Crystal record: Ti3IrPt2Si3 (P3m1)

Ti3IrPt2Si3 was modelled from Ti3CoNi2Si3 (P3m1; itself made from NiSi2 by substitution) by replacing Ni by Pt, then replacing Co by Ir.

How was it computed?
VASP relaxed the cell in r2SCAN, with PBE PAW potentials (Si, Ti_sv, Ir, Pt), a 500 eV cutoff, Gaussian smearing of 0.1 eV. That geometry also served for the hybrid HSE06 (VASP). A copy was also relaxed with the machine-learned potential MACE-MPA-0.

Computing times, on virtual CPUs of a shared AMD EPYC server
Method | k-points | One run
r2SCAN (VASP) | 10×10×3 | not given
r2SCAN (GPAW) | 10×10×3 | 12 min on 8 CPUs
rMS-RPBEl (VASP) | 10×10×3 | not given
r2SCAN+rVV10 (VASP) | 10×10×3 | not given
HSE06 (VASP) | 10×10×4 | not given
MACE-MPA-0 | n/a | under 1 s on 1 CPU
One run is the wall time to compute the 9-atom cell from scratch, at fixed geometry with those k-points, plus any analysis of its bands, orbitals and charges, which differs between methods. HSE06 (VASP) takes its exact exchange from every second k-point along each axis.

HSE06 tends to make a metal's bands too wide and its moments too large, so a GGA is often nearer to measurement. The density of states is a broadened average over interpolated bands, and can be 20% or more from the value at the Fermi level itself. A review of the runs doubts the density of states, as the average over energy may be far from the value at the Fermi level itself, and can even change the other way.

Where are the atoms?
Trigonal, P3m1 (No. 156), with a = 4.067 Å, c = 10.718 Å
Si 1c (2/3, 1/3, 0.9110), 1a (0, 0, 0.7565), 1b (1/3, 2/3, 0.0849)
Ti 1b (1/3, 2/3, 0.5921), 1c (2/3, 1/3, 0.4179), 1a (0, 0, 0.2385)
Ir 1b (1/3, 2/3, 0.3261)
Pt 1a (0, 0, 0.9925), 1c (2/3, 1/3, 0.6806)

What is known of its stability?
At 0 K, MACE-MPA-0 finds no imaginary vibration in a supercell of 36 atoms.

What does the calculation predict?
Property | Method and value
Formation energy (eV/atom) | r2SCAN gives −0.647, MACE-MPA-0 gives −0.584
Volume per atom (Å³) | r2SCAN gives 17.06, MACE-MPA-0 gives 17.25
Bulk modulus (GPa) | MACE-MPA-0 gives 137
Density of states at E_F (states/eV per atom) | r2SCAN gives 0.48, HSE06 gives 0.37

It has no band gap in r2SCAN, and the states at the Fermi level are mainly Ti d. It has none in HSE06 either.